Relaxed structures: ZrNi2SiGe

In ZrNi2SiGe, every Ni atom was replaced by Co or Ir. Each began in the structure of ZrNi2SiGe, and the atoms and the lattice relaxed within its symmetry.

ZrNi2SiGe (I4mm), relaxed in r2SCAN (VASP):
{"group": "I4mm", "cell": {"a": 3.793, "c": 29.403}, "sites": [["Ge", "2a", 0, 0, 0.1243], ["Ge", "2a", 0, 0, 0.2067], ["Ge", "2a", 0, 0, 0.7963], ["Ni", "4b", 0, 0.5, 0.0793], ["Ni", "4b", 0, 0.5, 0.2512], ["Ni", "4b", 0, 0.5, 0.4177], ["Si", "2a", 0, 0, 0.4593], ["Si", "2a", 0, 0, 0.5384], ["Si", "2a", 0, 0, 0.8769], ["Zr", "2a", 0, 0, 0.3371], ["Zr", "2a", 0, 0, 0.6655], ["Zr", "2a", 0, 0, 0.9989]]}

ZrNi2SiGe (I4mm), relaxed in PBEsol (Quantum ESPRESSO):
{"group": "I4mm", "cell": {"a": 3.766, "c": 29.413}, "sites": [["Ge", "2a", 0, 0, 0.1247], ["Ge", "2a", 0, 0, 0.2065], ["Ge", "2a", 0, 0, 0.7965], ["Ni", "4b", 0, 0.5, 0.0795], ["Ni", "4b", 0, 0.5, 0.2512], ["Ni", "4b", 0, 0.5, 0.4177], ["Si", "2a", 0, 0, 0.4595], ["Si", "2a", 0, 0, 0.5382], ["Si", "2a", 0, 0, 0.8766], ["Zr", "2a", 0, 0, 0.3368], ["Zr", "2a", 0, 0, 0.6657], ["Zr", "2a", 0, 0, 0.9989]]}

ZrCo2SiGe (I4mm), relaxed in PBEsol (Quantum ESPRESSO) (doubtful: two programs disagree under PBEsol):
{"group": "I4mm", "cell": {"a": 3.732, "c": 29.331}, "sites": [["Co", "4b", 0, 0.5, 0.0794], ["Co", "4b", 0, 0.5, 0.2512], ["Co", "4b", 0, 0.5, 0.4176], ["Ge", "2a", 0, 0, 0.1243], ["Ge", "2a", 0, 0, 0.207], ["Ge", "2a", 0, 0, 0.796], ["Si", "2a", 0, 0, 0.459], ["Si", "2a", 0, 0, 0.5388], ["Si", "2a", 0, 0, 0.8771], ["Zr", "2a", 0, 0, 0.3367], ["Zr", "2a", 0, 0, 0.6657], ["Zr", "2a", 0, 0, 0.9989]]}

ZrIr2SiGe (I4mm), relaxed in PBEsol (Quantum ESPRESSO):
{"group": "I4mm", "cell": {"a": 3.976, "c": 30.043}, "sites": [["Ge", "2a", 0, 0, 0.1266], ["Ge", "2a", 0, 0, 0.2049], ["Ge", "2a", 0, 0, 0.7982], ["Ir", "4b", 0, 0.5, 0.0791], ["Ir", "4b", 0, 0.5, 0.2512], ["Ir", "4b", 0, 0.5, 0.4176], ["Si", "2a", 0, 0, 0.4609], ["Si", "2a", 0, 0, 0.5371], ["Si", "2a", 0, 0, 0.8753], ["Zr", "2a", 0, 0, 0.3343], ["Zr", "2a", 0, 0, 0.6673], ["Zr", "2a", 0, 0, 0.9997]]}

ZrIr2SiGe (I4mm), held on the lattice of ZrNi2SiGe, relaxed in r2SCAN (VASP):
{"group": "I4mm", "cell": {"a": 3.792, "c": 29.416}, "sites": [["Ge", "2a", 0, 0, 0.1278], ["Ge", "2a", 0, 0, 0.2036], ["Ge", "2a", 0, 0, 0.7994], ["Ir", "4b", 0, 0.5, 0.0795], ["Ir", "4b", 0, 0.5, 0.2512], ["Ir", "4b", 0, 0.5, 0.4176], ["Si", "2a", 0, 0, 0.4621], ["Si", "2a", 0, 0, 0.5359], ["Si", "2a", 0, 0, 0.874], ["Zr", "2a", 0, 0, 0.3348], ["Zr", "2a", 0, 0, 0.6666], ["Zr", "2a", 0, 0, 0.9994]]}

ZrIr2SiGe (I4mm), held on the lattice of ZrNi2SiGe, relaxed in PBEsol (Quantum ESPRESSO):
{"group": "I4mm", "cell": {"a": 3.766, "c": 29.403}, "sites": [["Ge", "2a", 0, 0, 0.128], ["Ge", "2a", 0, 0, 0.2034], ["Ge", "2a", 0, 0, 0.7996], ["Ir", "4b", 0, 0.5, 0.0795], ["Ir", "4b", 0, 0.5, 0.2511], ["Ir", "4b", 0, 0.5, 0.4176], ["Si", "2a", 0, 0, 0.4622], ["Si", "2a", 0, 0, 0.5358], ["Si", "2a", 0, 0, 0.8739], ["Zr", "2a", 0, 0, 0.3348], ["Zr", "2a", 0, 0, 0.6665], ["Zr", "2a", 0, 0, 0.9994]]}
